Sm6Co2Ga (Immm)

The starting structure is Materials Project mp-1005689.

Method
VASP relaxed the atoms and the lattice in PBE, with PBE PAW potentials (Co, Ga_d, Sm_3), a 520 eV cutoff, Gaussian smearing of 0.1 eV and 4×4×4 k-points along the computed cell's own vectors. The spins are collinear and spin–orbit coupling is left out, so no moment has an orbital part. An atom's moment is the part within a sphere round it, so the atoms' moments needn't add up to the cell's.

Computing times, on virtual CPUs of a shared Intel Xeon server
Method | k-points | Work | Runs | Total CPU time
PBE (VASP) | 4×4×4 | 1 cell of 18 atoms, relaxed | 5 | 7.1 h
A total includes any relaxation, mostly from another method's geometry, and further runs for band edges, spin states, other properties or references, whose cells and meshes can differ.

The 4f electrons of Sm are frozen in the core, as in Sm³⁺, so no computed moment includes theirs. By Hund's rules the free ion has 0.71 μB, from spin and orbit together, and a crystal's field can lower that. The PBE formation energy is against the pure elements, each relaxed by the same method, and has no fitted corrections. In a test on known compounds, such values lay typically 0.05 eV per atom from measured enthalpies, and over 0.18 in one case of ten. It doesn't show whether the crystal is stable against other compounds.

Structure
The crystal is orthorhombic (Immm). Its 18-atom cell in JSON:
{"lattice_angstrom": [[-4.7193, 4.9018, 5.0209], [4.7193, -4.9018, 5.0209], [4.7193, 4.9018, -5.0209]], "species": ["Co", "Co", "Co", "Co", "Ga", "Ga", "Sm", "Sm", "Sm", "Sm", "Sm", "Sm", "Sm", "Sm", "Sm", "Sm", "Sm", "Sm"], "fractional": [[0.8878, 0.8878, 0.0], [0.3351, 0.5, 0.8351], [0.6649, 0.5, 0.1649], [0.1122, 0.1122, 0.0], [0.0, 0.5, 0.5], [0.5, 0.0, 0.5], [0.5663, 0.2625, 0.3038], [0.1805, 0.2189, 0.3993], [0.1805, 0.7811, 0.9616], [0.6742, 0.4879, 0.8137], [0.6742, 0.8605, 0.1863], [0.9587, 0.2625, 0.6962], [0.0413, 0.7375, 0.3038], [0.3258, 0.5121, 0.1863], [0.3258, 0.1395, 0.8137], [0.8195, 0.2189, 0.0384], [0.8195, 0.7811, 0.6007], [0.4337, 0.7375, 0.6962]]}

Spin moments in μB, without the 4f electrons of Sm, in the same order of atoms:
PBE: 0.00 0.00 0.00 0.00 0.00 0.00 0.00 0.00 0.00 0.00 0.00 0.00 0.00 0.00 0.00 0.00 0.00 0.00

Results
Property | Method and value
Net spin moment of the 18-atom cell, without the 4f electrons of Sm | PBE gives 0.00 μB
Formation energy | PBE gives −0.222 eV/atom
Volume | PBE gives 25.81 Å³ per atom

In PBE the state given has no atom with a moment of 0.1 μB or more, and no gap or one of under 0.1 eV. Its spins started with sizes of 2.5 μB on Co. The crystal was first relaxed from a start with parallel spins, and two other patterns of signs were then tried at that geometry. Both ended with much the same moments as the first. An order that wasn't tried may lie lower. The relaxation kept the symmetry of the atoms and their starting spins. Any distortions of under 0.02 Å were then averaged out.